MgTaNbO6 (P42nm)

The starting structure is that of MgTa2O6 (P4_2/mnm), with half of the Ta replaced by Nb in one ordered arrangement.

Method
Structure relaxed by PBE in the program VASP. Also run on that structure: the hybrid HSE06@PBE (GPAW). Relaxed separately: the machine-learned potential MACE-MPA-0+D3(BJ).

Computing times, on virtual CPUs of a shared server
Method | k-points | One run
PBE (VASP) | 4×4×2 | not given
HSE06@PBE (GPAW) | 2×2×1 | 86 s on 4 CPUs
MACE-MPA-0+D3(BJ) | n/a | under 1 s on 1 CPU
One run is the wall time to compute the 18-atom cell from scratch, at fixed geometry with those k-points, plus any analysis of its bands, orbitals and charges, which differs between methods.

In PBE, the conduction edge lies off the points of symmetry and was only roughly located, which at times puts the electron mass 10% or more off.

Structure
The crystal is tetragonal (P42nm). Its primitive cell in extended XYZ format, in Å:
18
Lattice="4.7725 0 0 0 4.7725 0 0 0 9.2364" pbc="T T T"
O 3.353 3.353 6.243
O 1.419 1.419 6.243
O 3.351 3.351 2.99
O 0.967 3.806 1.625
O 3.806 0.967 1.625
O 3.807 0.965 7.608
O 1.485 1.485 0.001
O 0.902 3.871 4.619
O 3.871 0.902 4.619
O 3.288 3.288 0.001
O 1.421 1.421 2.99
O 0.965 3.807 7.608
Mg 0 0 0
Mg 2.386 2.386 4.618
Nb 2.386 2.386 1.554
Nb 0 0 6.172
Ta 2.386 2.386 7.686
Ta 0 0 3.068

Stability
At 0 K, PBE finds it unstable, with imaginary vibration at the zone centre (down to 56i cm⁻¹).

Properties
Band gap (eV): PBE gives 2.46, HSE06@PBE gives 4.33
Formation energy (eV/atom): PBE gives −2.815, MACE-MPA-0+D3(BJ) gives −2.942
Volume per atom (Å³): PBE gives 11.69, MACE-MPA-0+D3(BJ) gives 11.63
Harmonic-mean electron mass (m_e): PBE gives 1.360
Harmonic-mean hole mass (m_e): PBE gives 2.05
Long-wavelength refractive index: PBE gives 2.35

In PBE the gap is nearly direct; the valence edge is mainly O p; the conduction edge is mainly Nb d and Ta d.